Relaxed structures: TaAsCl

Shear strain was applied to TaAsCl between [1-100] and [0001]. The strain is the decrease of the right angle between them, in hundredths of a radian. Indices refer to the conventional cell of the ordered crystal (R3m). Only the atoms relaxed in the strained cells.

TaAsCl (R3m), +1.2% shear strain between [1-100] and [0001], relaxed in PBE+D3(BJ):
{"group": "Cm", "cell": {"a": 5.377, "b": 3.104, "c": 7.145, "beta": 103.84}, "sites": [["As", "2a", 0.0898, 0.5, 0.7811], ["Cl", "2a", 0.4149, 0, 0.2332], ["Ta", "2a", 0.1623, 0, 0.4867]]}

TaAsCl (R3m), +2.4% shear strain between [1-100] and [0001], relaxed in PBE+D3(BJ):
{"group": "Cm", "cell": {"a": 5.377, "b": 3.104, "c": 7.125, "beta": 103.19}, "sites": [["As", "2a", 0.086, 0.5, 0.7811], ["Cl", "2a", 0.4186, 0, 0.2332], ["Ta", "2a", 0.1624, 0, 0.4867]]}

TaAsCl (R3m), +3.6% shear strain between [1-100] and [0001], relaxed in PBE+D3(BJ):
{"group": "Cm", "cell": {"a": 5.378, "b": 3.104, "c": 7.105, "beta": 102.54}, "sites": [["As", "2a", 0.0822, 0.5, 0.7811], ["Cl", "2a", 0.4223, 0, 0.2332], ["Ta", "2a", 0.1625, 0, 0.4867]]}
